Relaxed structures: Al2TiO5

In Al2TiO5, every Al atom was replaced by V, Ga or La. Each began in the structure of Al2TiO5, and the atoms and the lattice relaxed within its symmetry.

Al2TiO5 (Cmcm), relaxed in r2SCAN+rVV10:
{"group": "Cmcm", "cell": {"a": 3.588, "b": 9.328, "c": 9.646}, "sites": [["Al", "8f", 0, 0.1404, 0.556], ["O", "4c", 0, 0.2352, 0.75], ["O", "8f", 0, 0.0447, 0.1171], ["O", "8f", 0, 0.3129, 0.0664], ["Ti", "4c", 0, 0.1847, 0.25]]}

V2TiO5 (Cmcm), spin-polarized, relaxed in r2SCAN:
{"group": "Cmcm", "cell": {"a": 3.724, "b": 9.958, "c": 9.793}, "sites": [["O", "4c", 0, 0.2437, 0.75], ["O", "8f", 0, 0.051, 0.119], ["O", "8f", 0, 0.3082, 0.0726], ["Ti", "4c", 0, 0.1882, 0.25], ["V", "8f", 0, 0.1384, 0.5563]]}

V2TiO5 (Cmcm), spin-polarized, relaxed in PBEsol:
{"group": "Cmcm", "cell": {"a": 3.748, "b": 9.642, "c": 9.748}, "sites": [["O", "4c", 0, 0.2384, 0.75], ["O", "8f", 0, 0.0478, 0.1194], ["O", "8f", 0, 0.3142, 0.0693], ["Ti", "4c", 0, 0.191, 0.25], ["V", "8f", 0, 0.1395, 0.5578]]}

Ga2TiO5 (Cmcm), relaxed in r2SCAN:
{"group": "Cmcm", "cell": {"a": 3.618, "b": 9.808, "c": 9.999}, "sites": [["Ga", "8f", 0, 0.1375, 0.5577], ["O", "4c", 0, 0.2507, 0.75], ["O", "8f", 0, 0.0458, 0.1186], ["O", "8f", 0, 0.3076, 0.0751], ["Ti", "4c", 0, 0.1783, 0.25]]}

La2TiO5 (Cmcm), unstable to distortion according to a learned potential, relaxed in PBEsol:
{"group": "Cmcm", "cell": {"a": 4.122, "b": 11.779, "c": 10.655}, "sites": [["La", "8f", 0, 0.1417, 0.5759], ["O", "4c", 0, 0.2923, 0.75], ["O", "8f", 0, 0.0532, 0.1247], ["O", "8f", 0, 0.2779, 0.0998], ["Ti", "4c", 0, 0.1633, 0.25]]}

La2TiO5 (Cmcm), unstable to distortion according to a learned potential, relaxed in r2SCAN+rVV10:
{"group": "Cmcm", "cell": {"a": 4.12, "b": 11.853, "c": 10.696}, "sites": [["La", "8f", 0, 0.1413, 0.5765], ["O", "4c", 0, 0.2946, 0.75], ["O", "8f", 0, 0.0533, 0.1248], ["O", "8f", 0, 0.2777, 0.1011], ["Ti", "4c", 0, 0.1623, 0.25]]}

V2TiO5 (Cmcm), held on the lattice of Al2TiO5, spin-polarized, relaxed in r2SCAN:
{"group": "Cmcm", "cell": {"a": 3.592, "b": 9.347, "c": 9.671}, "sites": [["O", "4c", 0, 0.2321, 0.75], ["O", "8f", 0, 0.0497, 0.1225], ["O", "8f", 0, 0.3124, 0.0699], ["Ti", "4c", 0, 0.1958, 0.25], ["V", "8f", 0, 0.1363, 0.5577]]}

V2TiO5 (Cmcm), held on the lattice of Al2TiO5, spin-polarized, relaxed in PBEsol:
{"group": "Cmcm", "cell": {"a": 3.604, "b": 9.36, "c": 9.641}, "sites": [["O", "4c", 0, 0.2265, 0.75], ["O", "8f", 0, 0.05, 0.123], ["O", "8f", 0, 0.3161, 0.0657], ["Ti", "4c", 0, 0.198, 0.25], ["V", "8f", 0, 0.1349, 0.5575]]}
